Computed properties of Pb3Ge2HgTe6 (C2/m)

Pb3Ge2HgTe6 was derived from Pb3Sn2HgTe6 (C2/m) by replacing Sn by Ge.

PBEsol: plane-wave DFT (our DFT code), gave the structure
MACE-MPA-0: machine-learned potential, relaxed for itself
r2SCAN: meta-GGA DFT (our DFT code), relaxed for itself

Computing times, on virtual CPUs of a shared AMD EPYC server
Method | k-points | One run
PBEsol (our DFT code) | 7×4×7 | 80 s on 2 CPUs
rMGGAC (VASP) | 7×4×7 | not given
r2SCAN (our DFT code) | 7×4×7 | 83 s on 2 CPUs
HSE06 (VASP) | 4×2×4 | not given
HSEsol (our DFT code) | 7×4×7 | 52 s on 16 CPUs
MACE-MPA-0 | n/a | under 1 s on 1 CPU
One run is the wall time to compute the 12-atom cell from scratch, at fixed geometry with those k-points, plus any analysis of its bands, orbitals and charges, which differs between methods.

A machine-learned potential finds that this structure, once disturbed, distorts and gains at least 5 meV per atom.

The crystal is monoclinic (C2/m). Its primitive cell in POSCAR format:
Pb3Ge2HgTe6
1.0
0 4.3574 0
-1.9669 0 8.4942
9.6094 -2.1787 0.0115
Ge Te Hg Pb
2 6 1 3
Direct
0.3313 0.1665 0.6626
0.6687 0.8335 0.3374
0.1676 0.6028 0.3352
0.8324 0.3972 0.6648
0.1718 0.0685 0.3437
0.8282 0.9315 0.6563
0.4909 0.2604 0.9817
0.5091 0.7396 0.0183
0 0.5 0
0 0 0
0.3343 0.6667 0.6686
0.6657 0.3333 0.3314

Hg has 6 Te at 3.00 to 3.14 Å; Ge has 6 Te at 2.96 to 2.99 Å.

At 0 K, PBEsol finds no imaginary vibration at the zone centre, though local-orbital PBEsol in the program CP2K finds a vibration that is very soft or unstable.

Property | PBEsol | MACE-MPA-0 | r2SCAN
Formation energy (eV/atom) | −0.201 | −0.232 | −0.232
Volume per atom (Å³) | 29.65 | 31.54 | 30.94
Bulk modulus (GPa) | 49 | 38 | n/a
Shear modulus (GPa) | 22 | 16 | n/a
Debye temperature from elasticity (K) | 177 | 153 | n/a
Highest TO phonon at Γ (cm⁻¹) | 126 | 123 | 122

It has no band gap in PBEsol. It has none in HSEsol either.